Tetragonal FeSc2Si2 from first principles

This crystal was derived from FeTi2Si2 (P4/mbm) by replacing Ti by Sc.

How was it computed?
Structure relaxed by PBEsol in the program VASP. Relaxed separately: the machine-learned potential PET-OMat-S and r2SCAN (VASP).

Computing times, on virtual CPUs of a shared Intel Xeon server
Method | k-points | One run
PBEsol (VASP) | 5×5×9 | not given
r2SCAN (VASP) | 5×5×9 | not given
PET-OMat-S | n/a | under 1 s on 1 CPU
PBEsol+DMFT (w2dynamics) | 8×6×6 | 5.1 min on 8 CPUs
One run is the wall time to compute the 10-atom cell from scratch, at fixed geometry with those k-points, plus any analysis of its bands, orbitals and charges, which differs between methods. DMFT's k-points and times are for primitive cells, which can have fewer atoms, and one run covers its bands and all the iterations of its loop.

The density of states is a broadened average over interpolated bands, and can be 20% or more from the value at the Fermi level itself. Bulk FeSc2Si2 was computed with parallel spins. At its relaxed geometry under PBEsol, one antiparallel start ends about 55 meV per magnetic atom higher, and no other order was tried.

What does the calculation predict?
Method | Formation energy (eV/atom) | Spin moment per atom (μB) | Volume per atom (Å³) | Density of states at E_F (states/eV per atom)
PBEsol | −0.739 | 0.21 | 15.68 | 0.71
PET-OMat-S | −0.690 | n/a | 16.18 | n/a
r2SCAN | n/a | 0.34 | n/a | 0.68

It has no band gap in PBEsol, and the states at the Fermi level are mainly Fe d and Sc d. OFR2 in the program VASP has no result, as it failed a test of convergence. Dynamical mean-field theory (PBEsol+DMFT in w2dynamics; U = 6.6 eV and J = 0.82 eV on Fe d) describes the paramagnet at 600 K. Such results depend on U and J. The paramagnet is a Fermi liquid. It has a mass enhancement of 1.7 and unscreened d moments of up to 0.8 μB.

What is known of its stability?
At 0 K, PET-OMat-S finds it unstable against strain.

Where are the atoms?
The crystal is tetragonal (P4/mbm). Its primitive cell in POSCAR format:
FeSc2Si2
1.0
0 0 6.2141
-6.2141 0 0
0 -4.0593 0
Si Sc Fe
4 4 2
Direct
0.3624 0.8624 0.5
0.6376 0.1376 0.5
0.1376 0.3624 0.5
0.8624 0.6376 0.5
0.1724 0.6724 0
0.8276 0.3276 0
0.3276 0.1724 0
0.6724 0.8276 0
0 0 0.5
0.5 0.5 0.5